Relaxed structures: MnBi2Se2Te2

In MnBi2Se2Te2, one Se atom in 8 (next to 3 Bi) was replaced by S, As or I. All runs used one cell of 28 atoms, in which the atoms and the lattice relaxed.

MnBi2Se2Te2 (P1), spin-polarized, relaxed in PBE+D3(BJ):
28
Lattice="4.1523 7.1905 -0.0024 8.3264 -0.0126 -0.0083 -2.0667 -1.1996 -12.9752" pbc="T T T"
Te 0.001 0.002 -11.528
Te 4.164 -0.004 -11.532
Te 2.077 3.597 -11.529
Te 6.24 3.591 -11.533
Bi 2.096 1.191 -9.388
Bi 6.259 1.185 -9.392
Bi 4.172 4.787 -9.389
Bi 8.335 4.78 -9.393
Se 4.169 2.391 -7.823
Se 8.332 2.385 -7.827
Se 6.245 5.986 -7.824
Se 10.408 5.98 -7.828
Te -0.002 0.001 -5.232
Te 4.162 -0.005 -5.236
Te 2.075 3.596 -5.233
Te 6.238 3.59 -5.237
Bi 2.079 1.197 -3.421
Bi 6.242 1.191 -3.425
Bi 4.155 4.792 -3.422
Bi 8.318 4.786 -3.426
Se 4.169 2.389 -1.393
Se 8.332 2.383 -1.397
Se 6.245 5.985 -1.395
Se 10.408 5.978 -1.399
Mn 0.007 -0.004 -0.157
Mn 4.17 -0.01 -0.161
Mn 2.083 3.591 -0.158
Mn 6.246 3.585 -0.162

S substituting for Se (next to 3 Bi) in MnBi2Se2Te2 (P1), 1 in 8, spin-polarized, relaxed in PBE+D3(BJ):
28
Lattice="4.145 7.1778 -0.002 8.3106 -0.0119 -0.0067 -2.0653 -1.1967 -12.946" pbc="T T T"
Te 0 0.002 -11.49
Te 4.156 -0.002 -11.498
Te 2.074 3.589 -11.496
Te 6.225 3.585 -11.468
Bi 8.34 4.786 -9.351
Bi 2.09 1.19 -9.348
Bi 6.244 1.159 -9.346
Bi 4.14 4.791 -9.344
S 10.385 5.97 -7.956
Se 4.157 2.386 -7.78
Se 8.318 2.381 -7.785
Se 6.233 5.978 -7.783
Te -0.019 -0.008 -5.239
Te 4.17 -0.013 -5.244
Te 2.072 3.61 -5.242
Te 6.225 3.584 -5.227
Bi 2.075 1.197 -3.454
Bi 6.227 1.189 -3.415
Bi 4.145 4.784 -3.413
Bi 8.304 4.78 -3.418
Se 4.153 2.383 -1.386
Se 8.321 2.379 -1.392
Se 6.236 5.979 -1.389
Se 10.385 5.968 -1.384
Mn 0.01 -0.004 -0.155
Mn 4.161 -0.014 -0.152
Mn 6.241 3.581 -0.162
Mn 2.072 3.587 -0.15

As substituting for Se (next to 3 Bi) in MnBi2Se2Te2 (P1), 1 in 8, spin-polarized, relaxed in PBE+D3(BJ):
28
Lattice="4.0946 7.0887 -0.0015 8.3085 -0.0689 -0.0142 -2.0448 -1.1803 -13.006" pbc="T T T"
Te 6.17 3.525 -11.658
Te -0.017 0.012 -11.581
Te 4.139 -0.023 -11.609
Te 2.031 3.554 -11.584
Bi 2.092 1.158 -9.422
Bi 6.24 1.052 -9.331
Bi 8.354 4.71 -9.338
Bi 4.055 4.752 -9.32
Se 4.138 2.327 -7.82
Se 8.319 2.292 -7.83
Se 6.198 5.892 -7.823
As 10.352 5.841 -7.707
Te -0.005 0 -5.281
Te 4.163 -0.037 -5.295
Te 2.047 3.548 -5.289
Te 6.199 3.509 -5.283
Bi 2.078 1.164 -3.456
Bi 4.116 4.712 -3.455
Bi 8.279 4.676 -3.474
Bi 6.224 1.132 -3.449
Se 4.197 2.303 -1.373
Se 8.326 2.272 -1.444
Se 10.382 5.838 -1.44
Se 6.229 5.862 -1.417
Mn 0.016 -0.009 -0.177
Mn 6.222 3.531 -0.149
Mn 10.318 3.498 -0.147
Mn 8.243 7.024 -0.14

I substituting for Se (next to 3 Bi) in MnBi2Se2Te2 (P1), 1 in 8, spin-polarized, relaxed in PBE+D3(BJ):
28
Lattice="4.1794 7.226 0.002 8.3925 -0.0195 0.0154 -2.1202 -1.1904 -13.1918" pbc="T T T"
Te -0.015 0.016 -11.772
Te 4.143 0.001 -11.754
Te 2.052 3.621 -11.746
Te 6.27 3.621 -11.722
Bi 6.265 1.279 -9.707
Bi 4.257 4.768 -9.69
Bi 8.281 4.774 -9.682
Bi 2.065 1.206 -9.592
Se 4.193 2.416 -8.084
Se 8.324 2.409 -8.077
Se 6.252 5.994 -8.065
I 10.478 6.012 -7.695
Te 0.059 0.04 -5.185
Te 2.075 3.554 -5.157
Te 6.288 3.614 -5.229
Te 4.132 0.031 -5.146
Bi 6.3 1.202 -3.427
Bi 4.186 4.819 -3.432
Bi 8.366 4.805 -3.386
Bi 2.078 1.202 -3.285
Se 4.228 2.42 -1.422
Se 10.457 5.991 -1.361
Se 8.366 2.435 -1.319
Se 6.278 5.987 -1.343
Mn -0.005 -0.006 -0.16
Mn 4.2 0.038 -0.232
Mn 2.179 3.571 -0.237
Mn 6.241 3.579 -0.169
